Relaxed structures: Na2YInI6

In Na2YInI6, a fraction x of the Na atoms was replaced by Ag. Every composition used one cell of 10 atoms with 2 of these sites, and the atoms and the lattice relaxed.

Na2YInI6 (R3), relaxed in r2SCAN (our DFT code):
{"group": "R3", "cell": {"a": 8.033, "c": 22.231}, "sites": [["I", "9b", 0.0187, 0.3458, 0.9177], ["I", "9b", 0.0493, 0.6951, 0.0768], ["In", "3a", 0, 0, 0.8132], ["Na", "3a", 0, 0, 0.512], ["Na", "3a", 0, 0, 0.9989], ["Y", "3a", 0, 0, 0.3251]]}

Na2YInI6 (R3), relaxed in LDA (GPAW):
{"group": "R3", "cell": {"a": 7.77, "c": 21.367}, "sites": [["I", "9b", 0.0073, 0.3232, 0.7507], ["I", "9b", 0.015, 0.635, 0.2548], ["In", "3a", 0, 0, 0.1855], ["Na", "3a", 0, 0, 0.0025], ["Na", "3a", 0, 0, 0.4884], ["Y", "3a", 0, 0, 0.6742]]}

Na2YInI6 (R3), relaxed in SCAN+rVV10 (VASP):
{"group": "R3", "cell": {"a": 7.907, "c": 22.108}, "sites": [["I", "9b", 0.0124, 0.3456, 0.9179], ["I", "9b", 0.0464, 0.6976, 0.0772], ["In", "3a", 0, 0, 0.8154], ["Na", "3a", 0, 0, 0.5096], ["Na", "3a", 0, 0, 0.997], ["Y", "3a", 0, 0, 0.3255]]}

Na2YInI6 (R3), relaxed in r2SCAN+rVV10+SOC (our DFT code):
{"group": "R3", "cell": {"a": 7.925, "c": 21.985}, "sites": [["I", "9b", 0.0025, 0.3214, 0.7492], ["I", "9b", 0.0153, 0.6339, 0.2555], ["In", "3a", 0, 0, 0.1863], ["Na", "3a", 0, 0, 0.003], ["Na", "3a", 0, 0, 0.4892], ["Y", "3a", 0, 0, 0.6743]]}

NaAgYInI6 (R3), relaxed in PBEsol (our DFT code):
{"group": "R3", "cell": {"a": 7.721, "c": 22.016}, "sites": [["Ag", "3a", 0, 0, 0.9944], ["I", "9b", 0.002, 0.3476, 0.5866], ["I", "9b", 0.0467, 0.7109, 0.0761], ["In", "3a", 0, 0, 0.8141], ["Na", "3a", 0, 0, 0.5095], ["Y", "3a", 0, 0, 0.3267]]}

NaAgYInI6 (R3), relaxed in LDA (GPAW):
{"group": "R3", "cell": {"a": 7.586, "c": 21.591}, "sites": [["Ag", "3a", 0, 0, 0.0067], ["I", "9b", 0.0091, 0.3355, 0.7472], ["I", "9b", 0.0452, 0.7113, 0.5895], ["In", "3a", 0, 0, 0.1853], ["Na", "3a", 0, 0, 0.4918], ["Y", "3a", 0, 0, 0.6732]]}

NaAgYInI6 (R3), relaxed in SCAN+rVV10 (VASP):
{"group": "R3", "cell": {"a": 7.764, "c": 22.161}, "sites": [["Ag", "3a", 0, 0, 0.01], ["I", "9b", 0.0014, 0.62, 0.256], ["I", "9b", 0.0036, 0.3407, 0.413], ["In", "3a", 0, 0, 0.1871], ["Na", "3a", 0, 0, 0.4909], ["Y", "3a", 0, 0, 0.6721]]}

NaAgYInI6 (R3), relaxed in r2SCAN+rVV10+SOC (our DFT code):
{"group": "R3", "cell": {"a": 7.767, "c": 22.099}, "sites": [["Ag", "3a", 0, 0, 0.9924], ["I", "9b", 0.0072, 0.3361, 0.9198], ["I", "9b", 0.0468, 0.7112, 0.0771], ["In", "3a", 0, 0, 0.8142], ["Na", "3a", 0, 0, 0.5084], ["Y", "3a", 0, 0, 0.327]]}

Ag2YInI6 (R3), relaxed in PBEsol (our DFT code):
{"group": "R3", "cell": {"a": 7.643, "c": 21.085}, "sites": [["Ag", "3a", 0, 0, 0.5025], ["Ag", "3a", 0, 0, 0.9878], ["I", "9b", 0.0022, 0.6099, 0.7477], ["I", "9b", 0.0105, 0.3435, 0.2525], ["In", "3a", 0, 0, 0.8144], ["Y", "3a", 0, 0, 0.3274]]}

Ag2YInI6 (R3), relaxed in r2SCAN+rVV10+SOC (our DFT code):
{"group": "R3", "cell": {"a": 7.712, "c": 21.403}, "sites": [["Ag", "3a", 0, 0, 0.5038], ["Ag", "3a", 0, 0, 0.9881], ["I", "9b", 0.0011, 0.613, 0.7472], ["I", "9b", 0.0116, 0.3407, 0.2525], ["In", "3a", 0, 0, 0.8142], ["Y", "3a", 0, 0, 0.3275]]}

Ag2YInI6 (R3), relaxed in HSE06 (VASP):
{"group": "R3", "cell": {"a": 7.844, "c": 21.714}, "sites": [["Ag", "3a", 0, 0, 0.5087], ["Ag", "3a", 0, 0, 0.9931], ["I", "9b", 0.0047, 0.3345, 0.2524], ["I", "9b", 0.0619, 0.7205, 0.0789], ["In", "3a", 0, 0, 0.8117], ["Y", "3a", 0, 0, 0.3256]]}

Ag2YInI6 (R3), relaxed in LDA (SIESTA):
{"group": "R3", "cell": {"a": 7.547, "c": 20.77}, "sites": [["Ag", "3a", 0, 0, 0.5009], ["Ag", "3a", 0, 0, 0.9848], ["I", "9b", 0.0077, 0.6118, 0.7486], ["I", "9b", 0.0154, 0.3455, 0.2529], ["In", "3a", 0, 0, 0.8139], ["Y", "3a", 0, 0, 0.3286]]}
